Relaxed structures: PtAg3

The amount of Fe in PtAg3 was varied, by putting it in place of one Ag atom in cells of 32, 16 and 8 atoms. In each cell the atoms and the lattice relaxed.

PtAg3 (Pm-3m), relaxed in rMS-RPBEl (VASP):
{"group": "Pm-3m", "cell": {"a": 4.041}, "sites": [["Ag", "3c", 0, 0.5, 0.5], ["Pt", "1a", 0, 0, 0]]}

Fe substituting for Ag in PtAg3 (Pm-3m), 4.17% Fe, spin-polarized, relaxed in r2SCAN (our DFT code):
{"group": "P4/mmm", "cell": {"a": 8.009, "c": 8.243}, "sites": [["Ag", "1b", 0, 0, 0.5], ["Ag", "1c", 0.5, 0.5, 0], ["Ag", "1d", 0.5, 0.5, 0.5], ["Ag", "2e", 0, 0.5, 0.5], ["Ag", "2f", 0, 0.5, 0], ["Ag", "8s", 0, 0.2489, 0.2538], ["Ag", "8t", 0.2501, 0.5, 0.2462], ["Fe", "1a", 0, 0, 0], ["Pt", "4j", 0.2362, 0.2362, 0], ["Pt", "4k", 0.2519, 0.2519, 0.5]]}

Fe substituting for Ag in PtAg3 (Pm-3m), 4.17% Fe, spin-polarized, relaxed in PBEsol (our DFT code):
{"group": "P4/mmm", "cell": {"a": 7.925, "c": 8.145}, "sites": [["Ag", "1b", 0, 0, 0.5], ["Ag", "1c", 0.5, 0.5, 0], ["Ag", "1d", 0.5, 0.5, 0.5], ["Ag", "2e", 0, 0.5, 0.5], ["Ag", "2f", 0, 0.5, 0], ["Ag", "8s", 0, 0.2483, 0.2527], ["Ag", "8t", 0.25, 0.5, 0.2466], ["Fe", "1a", 0, 0, 0], ["Pt", "4j", 0.2379, 0.2379, 0], ["Pt", "4k", 0.2516, 0.2516, 0.5]]}

Fe substituting for Ag in PtAg3 (Pm-3m), 4.17% Fe, spin-polarized, relaxed in HSE06 (our DFT code):
{"group": "P4/mmm", "cell": {"a": 8.079, "c": 8.218}, "sites": [["Ag", "1b", 0, 0, 0.5], ["Ag", "1c", 0.5, 0.5, 0], ["Ag", "1d", 0.5, 0.5, 0.5], ["Ag", "2e", 0, 0.5, 0.5], ["Ag", "2f", 0, 0.5, 0], ["Ag", "8s", 0, 0.2492, 0.2533], ["Ag", "8t", 0.2502, 0.5, 0.2468], ["Fe", "1a", 0, 0, 0], ["Pt", "4j", 0.2386, 0.2386, 0], ["Pt", "4k", 0.2517, 0.2517, 0.5]]}

Fe substituting for Ag in PtAg3 (Pm-3m), 8.33% Fe, spin-polarized, relaxed in r2SCAN (our DFT code):
{"group": "I4/mmm", "cell": {"a": 7.932, "c": 8.352}, "sites": [["Ag", "2a", 0, 0, 0], ["Ag", "4c", 0, 0.5, 0], ["Ag", "16n", 0, 0.2491, 0.2428], ["Fe", "2b", 0, 0, 0.5], ["Pt", "8h", 0.2338, 0.2338, 0.5]]}

Fe substituting for Ag in PtAg3 (Pm-3m), 8.33% Fe, spin-polarized, relaxed in PBEsol (our DFT code):
{"group": "I4/mmm", "cell": {"a": 7.861, "c": 8.221}, "sites": [["Ag", "2a", 0, 0, 0], ["Ag", "4c", 0, 0.5, 0], ["Ag", "16n", 0, 0.2486, 0.244], ["Fe", "2b", 0, 0, 0.5], ["Pt", "8h", 0.2356, 0.2356, 0.5]]}

Fe substituting for Ag in PtAg3 (Pm-3m), 8.33% Fe, spin-polarized, relaxed in HSE06 (our DFT code):
{"group": "I4/mmm", "cell": {"a": 7.991, "c": 8.356}, "sites": [["Ag", "2a", 0, 0, 0], ["Ag", "4c", 0, 0.5, 0], ["Ag", "16n", 0, 0.2494, 0.2439], ["Fe", "2b", 0, 0, 0.5], ["Pt", "8h", 0.2365, 0.2365, 0.5]]}

Fe substituting for Ag in PtAg3 (Pm-3m), 16.7% Fe, spin-polarized, relaxed in r2SCAN (our DFT code):
{"group": "I4/mmm", "cell": {"a": 5.547, "c": 8.396}, "sites": [["Ag", "2a", 0, 0, 0], ["Ag", "8f", 0.25, 0.25, 0.25], ["Fe", "2b", 0, 0, 0.5], ["Pt", "4c", 0, 0.5, 0]]}

Fe substituting for Ag in PtAg3 (Pm-3m), 16.7% Fe, spin-polarized, relaxed in PBEsol (our DFT code):
{"group": "I4/mmm", "cell": {"a": 5.506, "c": 8.246}, "sites": [["Ag", "2a", 0, 0, 0], ["Ag", "8f", 0.25, 0.25, 0.25], ["Fe", "2b", 0, 0, 0.5], ["Pt", "4c", 0, 0.5, 0]]}

Fe substituting for Ag in PtAg3 (Pm-3m), 16.7% Fe, spin-polarized, relaxed in rMS-RPBEl (VASP):
{"group": "I4/mmm", "cell": {"a": 5.544, "c": 8.33}, "sites": [["Ag", "2a", 0, 0, 0], ["Ag", "8f", 0.25, 0.25, 0.25], ["Fe", "2b", 0, 0, 0.5], ["Pt", "4c", 0, 0.5, 0]]}

Fe substituting for Ag in PtAg3 (Pm-3m), 16.7% Fe, spin-polarized, relaxed in r2SCAN+rVV10 (our DFT code):
{"group": "I4/mmm", "cell": {"a": 5.52, "c": 8.34}, "sites": [["Ag", "2a", 0, 0, 0], ["Ag", "8f", 0.25, 0.25, 0.25], ["Fe", "2b", 0, 0, 0.5], ["Pt", "4c", 0, 0.5, 0]]}

Fe substituting for Ag in PtAg3 (Pm-3m), 16.7% Fe, spin-polarized, relaxed in HSE06 (our DFT code):
{"group": "I4/mmm", "cell": {"a": 5.603, "c": 8.382}, "sites": [["Ag", "2a", 0, 0, 0], ["Ag", "8f", 0.25, 0.25, 0.25], ["Fe", "2b", 0, 0, 0.5], ["Pt", "4c", 0, 0.5, 0]]}
